Relaxed structures: Mg3N2

In Mg3N2, one Mg atom in 24 was replaced by Be, Na or Sr. All runs used one cell of 40 atoms, in which the atoms and the lattice relaxed.

Be substituting for Mg in Mg3N2 (Ia-3), 1 in 24, relaxed in r2SCAN (doubtful: the result may have an error that comes from the set-up or the analysis):
40
Lattice="-4.8842 4.9545 4.9498 4.9146 -4.9082 4.934 4.9369 4.961 -4.9035" pbc="T T T"
N 4.626 4.984 -2.434
Mg 1.508 1.175 -1.082
Mg 6.007 1.554 -1.115
Mg 3.712 3.516 -1.091
Mg 3.45 6.15 -1.049
N 7.416 0.367 -0.002
N 2.572 4.746 0.139
N 4.927 2.492 0.354
N 0.016 7.459 0.363
Mg 3.47 1.176 1.11
Mg -1.031 1.541 1.139
Mg 1.163 3.538 1.068
Mg 1.543 6.171 1.158
Mg 1.146 -1.074 1.522
Mg 6.166 1.061 1.59
Mg 3.815 3.874 1.573
Mg -1.15 6.093 1.554
N 2.446 -2.422 2.487
N 7.198 -2.295 2.506
N 4.78 -0.137 2.549
N -2.427 2.482 2.468
N 2.509 2.465 2.483
N 0.326 4.995 2.495
Be 5.847 -1.354 3.244
Mg 1.181 1.126 3.439
Mg -1.117 3.859 3.439
Mg 3.801 6.099 3.44
Mg 3.898 1.512 3.818
Mg 6.052 3.508 3.827
Mg 1.55 3.817 3.838
Mg 3.445 -1.128 3.859
N 4.988 -2.374 4.534
N 0.035 2.506 4.627
N 2.498 0.347 4.973
N -2.407 4.668 4.97
Mg 1.514 -1.153 6.036
Mg 1.084 1.531 6.102
Mg -1.05 3.447 6.114
Mg 3.436 3.876 6.083
N 0.351 0.032 7.429

Be substituting for Mg in Mg3N2 (Ia-3), 1 in 24, relaxed in PBEsol (doubtful: the result may have an error that comes from the set-up or the analysis):
40
Lattice="-4.8914 4.9625 4.9571 4.9186 -4.9159 4.9378 4.9439 4.9685 -4.9105" pbc="T T T"
N 4.626 4.991 -2.438
Mg 1.517 1.175 -1.081
Mg 6.01 1.561 -1.117
Mg 3.717 3.514 -1.095
Mg 3.448 6.159 -1.05
N 7.425 0.374 -0.006
N 2.568 4.746 0.133
N 4.932 2.496 0.359
N 0.014 7.472 0.37
Mg 3.47 1.175 1.109
Mg -1.028 1.549 1.138
Mg 1.158 3.538 1.068
Mg 1.548 6.182 1.156
Mg 1.146 -1.072 1.528
Mg 6.174 1.058 1.596
Mg 3.818 3.882 1.578
Mg -1.153 6.103 1.563
N 2.448 -2.425 2.489
N 7.199 -2.293 2.506
N -2.43 2.486 2.47
N 2.51 2.468 2.484
N 0.332 5.003 2.498
N 4.785 -0.139 2.556
Be 5.856 -1.352 3.254
Mg 1.181 1.124 3.438
Mg -1.119 3.868 3.437
Mg 3.805 6.106 3.437
Mg 3.906 1.517 3.821
Mg 6.055 3.508 3.83
Mg 1.556 3.823 3.845
Mg 3.442 -1.129 3.866
N 4.994 -2.377 4.529
N 0.033 2.509 4.625
N 2.499 0.354 4.978
N -2.41 4.669 4.976
Mg 1.518 -1.155 6.038
Mg 1.08 1.538 6.108
Mg -1.048 3.447 6.122
Mg 3.433 3.883 6.085
N 0.355 0.033 7.436

Be substituting for Mg in Mg3N2 (Ia-3), 1 in 24, relaxed in r2SCAN+rVV10 (doubtful: the result may have an error that comes from the set-up or the analysis):
40
Lattice="-4.8776 4.9466 4.9427 4.9055 -4.9011 4.9251 4.9301 4.9536 -4.8972" pbc="T T T"
N 4.619 4.976 -2.431
Mg 1.508 1.173 -1.079
Mg 5.997 1.552 -1.116
Mg 3.709 3.509 -1.092
Mg 3.443 6.14 -1.049
N 7.404 0.367 -0.004
N 2.562 4.735 0.134
N 4.919 2.487 0.352
N 0.015 7.449 0.363
Mg 3.464 1.172 1.109
Mg -1.029 1.539 1.138
Mg 1.158 3.53 1.068
Mg 1.54 6.162 1.153
Mg 1.144 -1.072 1.519
Mg 6.156 1.06 1.585
Mg 3.807 3.869 1.569
Mg -1.15 6.085 1.553
N 2.442 -2.419 2.482
N 7.186 -2.292 2.5
N 4.771 -0.135 2.545
N -2.424 2.478 2.464
N 2.504 2.461 2.478
N 0.326 4.987 2.491
Be 5.842 -1.345 3.243
Mg 1.178 1.122 3.433
Mg -1.117 3.854 3.432
Mg 3.794 6.089 3.433
Mg 3.892 1.51 3.811
Mg 6.041 3.502 3.818
Mg 1.547 3.81 3.833
Mg 3.438 -1.127 3.854
N 4.979 -2.372 4.526
N 0.033 2.501 4.618
N 2.492 0.347 4.964
N -2.404 4.659 4.962
Mg 1.51 -1.152 6.025
Mg 1.08 1.529 6.092
Mg -1.049 3.44 6.105
Mg 3.428 3.869 6.071
N 0.349 0.032 7.416

Na substituting for Mg in Mg3N2 (Ia-3), 1 in 24, spin-polarized, relaxed in r2SCAN:
40
Lattice="-4.9968 4.9804 4.9844 5.0132 -4.9712 4.9916 4.9818 4.9564 -4.9753" pbc="T T T"
N 4.668 4.949 -2.474
N 2.466 7.427 -2.464
Mg 6.094 1.505 -1.166
Mg 1.504 1.21 -1.13
Mg 3.849 3.442 -1.149
Mg 3.486 6.13 -1.059
N 7.465 0.268 0.038
N 2.605 4.696 0.125
N 4.997 2.481 0.322
N 0.012 7.433 0.299
Mg 3.421 1.216 1.042
Mg 1.123 3.467 1.112
Mg 1.555 6.137 1.142
Mg -1.144 1.491 1.207
Mg 1.171 -1.106 1.525
Mg 6.134 1.113 1.517
Mg -1.141 6.03 1.493
Mg 3.848 3.875 1.56
N 4.532 0.078 2.431
N 2.502 -2.481 2.511
N 2.489 2.477 2.491
N 0.326 4.946 2.493
N -2.393 7.349 2.477
Na 6.235 -0.987 3.39
Mg 1.174 1.085 3.475
Mg -1.177 3.87 3.463
Mg 3.811 6.06 3.504
Mg 3.861 1.536 3.823
Mg 6.116 3.451 3.832
Mg 3.498 -1.179 3.887
Mg 1.506 3.794 3.881
N 4.955 -2.535 4.727
N 0.012 2.495 4.694
N 2.508 0.299 4.98
N -2.511 4.675 4.977
Mg 1.543 -1.163 6.103
Mg 3.488 3.758 6.116
Mg 1.158 1.522 6.172
Mg -1.134 3.46 6.154
N 0.336 0.008 7.502

Na substituting for Mg in Mg3N2 (Ia-3), 1 in 24, spin-polarized, relaxed in PBEsol:
40
Lattice="-5.0044 4.9937 4.9789 5.0275 -4.994 5.0023 4.9765 4.9661 -4.9793" pbc="T T T"
N 4.657 4.955 -2.478
N 2.457 7.444 -2.472
Mg 6.093 1.507 -1.16
Mg 1.511 1.206 -1.117
Mg 3.86 3.441 -1.148
Mg 3.475 6.146 -1.063
N 7.472 0.267 0.042
N 2.605 4.697 0.122
N 4.998 2.482 0.329
N 0.001 7.448 0.299
Mg 3.418 1.198 1.069
Mg 1.118 3.462 1.121
Mg 1.552 6.151 1.135
Mg -1.146 1.498 1.205
Mg 1.18 -1.109 1.534
Mg 6.126 1.093 1.536
Mg -1.148 6.036 1.484
Mg 3.845 3.868 1.571
N 4.533 0.068 2.434
N 2.512 -2.493 2.516
N 2.479 2.492 2.496
N 0.322 4.961 2.488
N -2.405 7.366 2.468
Na 6.242 -1.001 3.392
Mg 1.178 1.087 3.467
Mg -1.185 3.884 3.456
Mg 3.808 6.066 3.493
Mg 3.871 1.533 3.807
Mg 6.117 3.443 3.834
Mg 3.522 -1.181 3.885
Mg 1.51 3.801 3.878
N 4.97 -2.557 4.733
N 0.01 2.497 4.688
N 2.512 0.299 4.983
N -2.522 4.677 4.968
Mg 1.557 -1.18 6.099
Mg 3.486 3.758 6.107
Mg 1.147 1.521 6.173
Mg -1.12 3.476 6.157
N 0.346 0.001 7.504

Na substituting for Mg in Mg3N2 (Ia-3), 1 in 24, spin-polarized, relaxed in r2SCAN+rVV10:
40
Lattice="-4.9878 4.9717 4.9771 5.004 -4.9617 4.9833 4.974 4.9481 -4.9671" pbc="T T T"
N 4.661 4.941 -2.47
N 2.463 7.415 -2.46
Mg 6.082 1.504 -1.165
Mg 1.502 1.209 -1.126
Mg 3.844 3.437 -1.147
Mg 3.48 6.121 -1.056
N 7.452 0.269 0.038
N 2.6 4.688 0.124
N 4.989 2.478 0.323
N 0.013 7.421 0.3
Mg 3.415 1.215 1.038
Mg 1.12 3.461 1.11
Mg 1.553 6.128 1.139
Mg -1.14 1.489 1.205
Mg 1.17 -1.102 1.523
Mg 6.125 1.11 1.516
Mg -1.139 6.017 1.491
Mg 3.841 3.87 1.558
N 4.525 0.078 2.428
N 2.498 -2.476 2.507
N 2.485 2.473 2.487
N 0.327 4.938 2.49
N -2.389 7.336 2.474
Na 6.225 -0.984 3.384
Mg 1.173 1.082 3.47
Mg -1.176 3.865 3.457
Mg 3.804 6.049 3.498
Mg 3.857 1.535 3.817
Mg 6.105 3.446 3.826
Mg 3.492 -1.177 3.882
Mg 1.505 3.787 3.877
N 4.946 -2.529 4.718
N 0.012 2.491 4.687
N 2.504 0.299 4.972
N -2.507 4.667 4.969
Mg 1.541 -1.161 6.092
Mg -1.13 3.453 6.145
Mg 3.482 3.752 6.106
Mg 1.155 1.521 6.163
N 0.336 0.009 7.491

Sr substituting for Mg in Mg3N2 (Ia-3), 1 in 24, relaxed in r2SCAN:
40
Lattice="-5.053 5.0425 4.9612 5.1385 -5.0553 5.0593 4.9529 4.9552 -4.9739" pbc="T T T"
N 4.654 4.945 -2.475
N 2.4 7.425 -2.467
N 7.505 2.427 -2.427
Mg 1.515 1.129 -1.121
Mg 6.132 1.446 -1.141
Mg 3.977 3.421 -1.132
Mg 3.52 6.163 -1.015
N 7.528 0.195 0.114
N 2.648 4.721 0.188
N 5.045 2.471 0.336
N -0.041 7.439 0.274
Mg 3.41 1.182 1.099
Mg -1.182 1.498 1.197
Mg 1.118 3.448 1.217
Mg 1.537 6.15 1.171
Mg 1.211 -1.137 1.529
Mg 6.12 1.132 1.498
Mg -1.182 6.043 1.457
Mg 3.863 3.856 1.607
N 4.504 0.077 2.426
N 2.481 2.501 2.537
N 0.293 4.969 2.504
N -2.419 7.365 2.455
Sr 6.385 -0.955 3.397
Mg 1.207 1.089 3.485
Mg -1.209 3.905 3.466
Mg 3.831 6.072 3.533
Mg 3.869 1.515 3.823
Mg 3.487 -1.199 3.896
Mg 6.18 3.378 3.885
Mg 1.503 3.802 3.918
N 0.027 2.506 4.737
N 5.072 -2.572 4.785
N 2.534 0.272 5.012
N -2.558 4.692 4.952
Mg 3.585 3.709 6.111
Mg 1.602 -1.187 6.158
Mg 1.199 1.477 6.198
Mg -1.16 3.52 6.151
N 0.392 -0.03 7.558

Sr substituting for Mg in Mg3N2 (Ia-3), 1 in 24, relaxed in PBEsol:
40
Lattice="-5.0545 5.0454 4.9675 5.1386 -5.0584 5.0646 4.9574 4.9615 -4.9805" pbc="T T T"
N 4.654 4.953 -2.481
N 2.406 7.435 -2.472
N 7.511 2.431 -2.432
Mg 1.521 1.129 -1.119
Mg 6.132 1.455 -1.143
Mg 3.98 3.424 -1.135
Mg 3.514 6.169 -1.02
N 7.534 0.205 0.11
N 2.645 4.716 0.18
N 5.047 2.475 0.342
N -0.039 7.446 0.281
Mg 3.41 1.183 1.097
Mg -1.178 1.505 1.196
Mg 1.116 3.446 1.22
Mg 1.542 6.156 1.166
Mg 1.212 -1.134 1.536
Mg 6.126 1.129 1.506
Mg -1.182 6.046 1.464
Mg 3.866 3.863 1.611
N 4.511 0.074 2.432
N 2.485 2.504 2.54
N 0.3 4.975 2.507
N -2.424 7.377 2.46
Sr 6.376 -0.971 3.413
Mg 1.208 1.086 3.484
Mg -1.207 3.911 3.466
Mg 3.833 6.075 3.529
Mg 3.878 1.522 3.828
Mg 3.482 -1.198 3.904
Mg 6.18 3.379 3.888
Mg 1.511 3.807 3.926
N 0.027 2.507 4.735
N 5.076 -2.568 4.783
N 2.534 0.28 5.018
N -2.557 4.691 4.959
Mg 3.579 3.717 6.115
Mg 1.609 -1.187 6.163
Mg 1.192 1.486 6.205
Mg -1.153 3.517 6.158
N 0.396 -0.029 7.567

Sr substituting for Mg in Mg3N2 (Ia-3), 1 in 24, relaxed in r2SCAN+rVV10:
40
Lattice="-5.044 5.0341 4.9519 5.1308 -5.0464 5.051 4.9433 4.9458 -4.9642" pbc="T T T"
N 4.645 4.936 -2.471
N 2.395 7.41 -2.461
N 7.492 2.422 -2.421
Mg 1.511 1.129 -1.116
Mg 6.119 1.443 -1.139
Mg 3.969 3.414 -1.129
Mg 3.513 6.153 -1.012
N 7.514 0.194 0.115
N 2.644 4.712 0.189
N 5.036 2.467 0.337
N -0.041 7.424 0.274
Mg 3.403 1.181 1.095
Mg -1.178 1.496 1.195
Mg 1.116 3.442 1.213
Mg 1.534 6.14 1.167
Mg 1.211 -1.133 1.528
Mg 6.109 1.128 1.496
Mg -1.181 6.029 1.455
Mg 3.856 3.849 1.606
N 4.495 0.077 2.423
N 2.477 2.497 2.533
N 0.293 4.96 2.5
N -2.415 7.351 2.451
Sr 6.378 -0.949 3.389
Mg 1.207 1.084 3.479
Mg -1.208 3.899 3.46
Mg 3.822 6.059 3.526
Mg 3.864 1.513 3.816
Mg 3.484 -1.198 3.892
Mg 6.168 3.372 3.878
Mg 1.501 3.795 3.912
N 0.028 2.501 4.73
N 5.065 -2.565 4.775
N -2.554 4.684 4.943
N 2.53 0.272 5.004
Mg 1.601 -1.185 6.146
Mg -1.156 3.513 6.141
Mg 3.579 3.701 6.099
Mg 1.196 1.475 6.19
N 0.393 -0.03 7.546
